Relaxed structures: Mo2SSe3

Biaxial strain was applied to a sheet of Mo2SSe3 in its plane. Positive strain is tensile. Only the atoms relaxed in the strained cells.

A sheet of Mo2SSe3, relaxed in LDA (SIESTA):
6
Lattice="5.5927 0 0 0 3.2329 0 0 0 16.4099" pbc="T T F"
Se 3.73 0 6.497
Se 0.932 1.616 6.535
Mo 1.883 0 8.219
Mo 4.642 1.616 8.216
S 3.731 0 9.723
Se 0.931 1.616 9.918

A sheet of Mo2SSe3, -1.6% biaxial strain in its plane, relaxed in r2SCAN (VASP):
6
Lattice="5.5948 0 0 0 3.2318 0 0 0 16.4099" pbc="T T F"
Se 3.732 0 6.505
Se 0.932 1.616 6.539
Mo 1.881 0 8.216
Mo 4.647 1.616 8.212
S 3.732 0 9.732
Se 0.931 1.616 9.905

A sheet of Mo2SSe3, -1.6% biaxial strain in its plane, relaxed in PBEsol (GPAW):
6
Lattice="5.5086 0 0 0 3.1822 0 0 0 16.4099" pbc="T T F"
Se 3.675 0 6.498
Se 0.917 1.591 6.527
Mo 1.851 0 8.215
Mo 4.577 1.591 8.214
S 3.674 0 9.743
Se 0.917 1.591 9.914

A sheet of Mo2SSe3, -1.6% biaxial strain in its plane, relaxed in LDA (SIESTA):
6
Lattice="5.5035 0 0 0 3.1813 0 0 0 16.4099" pbc="T T F"
Se 3.67 0 6.481
Se 0.917 1.591 6.514
Mo 1.851 0 8.218
Mo 4.571 1.591 8.217
S 3.671 0 9.741
Se 0.917 1.591 9.938

A sheet of Mo2SSe3, -0.8% biaxial strain in its plane, relaxed in r2SCAN (VASP):
6
Lattice="5.6403 0 0 0 3.2581 0 0 0 16.4099" pbc="T T F"
Se 3.762 0 6.514
Se 0.94 1.629 6.549
Mo 1.898 0 8.216
Mo 4.684 1.629 8.212
S 3.762 0 9.724
Se 0.939 1.629 9.895

A sheet of Mo2SSe3, -0.8% biaxial strain in its plane, relaxed in PBEsol (GPAW):
6
Lattice="5.5533 0 0 0 3.208 0 0 0 16.4099" pbc="T T F"
Se 3.705 0 6.506
Se 0.925 1.604 6.538
Mo 1.867 0 8.215
Mo 4.613 1.604 8.213
S 3.704 0 9.734
Se 0.924 1.604 9.903

A sheet of Mo2SSe3, -0.8% biaxial strain in its plane, relaxed in LDA (SIESTA):
6
Lattice="5.5483 0 0 0 3.2071 0 0 0 16.4099" pbc="T T F"
Se 3.7 0 6.489
Se 0.925 1.604 6.525
Mo 1.867 0 8.219
Mo 4.607 1.604 8.216
S 3.701 0 9.732
Se 0.924 1.604 9.928

A sheet of Mo2SSe3, +0.8% biaxial strain in its plane, relaxed in r2SCAN (VASP):
6
Lattice="5.7312 0 0 0 3.3106 0 0 0 16.4099" pbc="T T F"
Se 3.823 0 6.529
Se 0.954 1.655 6.569
Mo 1.931 0 8.216
Mo 4.757 1.655 8.211
S 3.823 0 9.708
Se 0.954 1.655 9.877

A sheet of Mo2SSe3, +0.8% biaxial strain in its plane, relaxed in PBEsol (GPAW):
6
Lattice="5.6429 0 0 0 3.2598 0 0 0 16.4099" pbc="T T F"
Se 3.764 0 6.523
Se 0.939 1.63 6.558
Mo 1.9 0 8.215
Mo 4.685 1.63 8.213
S 3.764 0 9.716
Se 0.939 1.63 9.884

A sheet of Mo2SSe3, +0.8% biaxial strain in its plane, relaxed in LDA (SIESTA):
6
Lattice="5.6377 0 0 0 3.2589 0 0 0 16.4099" pbc="T T F"
Se 3.76 0 6.506
Se 0.939 1.629 6.546
Mo 1.9 0 8.219
Mo 4.679 1.629 8.216
S 3.761 0 9.715
Se 0.939 1.629 9.908

A sheet of Mo2SSe3, +1.6% biaxial strain in its plane, relaxed in r2SCAN (VASP):
6
Lattice="5.7767 0 0 0 3.3369 0 0 0 16.4099" pbc="T T F"
Se 3.854 0 6.537
Se 0.962 1.668 6.578
Mo 1.948 0 8.216
Mo 4.793 1.668 8.211
S 3.853 0 9.7
Se 0.961 1.668 9.868

A sheet of Mo2SSe3, +1.6% biaxial strain in its plane, relaxed in PBEsol (GPAW):
6
Lattice="5.6877 0 0 0 3.2856 0 0 0 16.4099" pbc="T T F"
Se 3.794 0 6.532
Se 0.947 1.643 6.568
Mo 1.916 0 8.215
Mo 4.721 1.643 8.213
S 3.794 0 9.708
Se 0.946 1.643 9.874

A sheet of Mo2SSe3, +1.6% biaxial strain in its plane, relaxed in LDA (SIESTA):
6
Lattice="5.6825 0 0 0 3.2847 0 0 0 16.4099" pbc="T T F"
Se 3.79 0 6.514
Se 0.947 1.642 6.556
Mo 1.916 0 8.219
Mo 4.714 1.642 8.216
S 3.791 0 9.707
Se 0.946 1.642 9.899
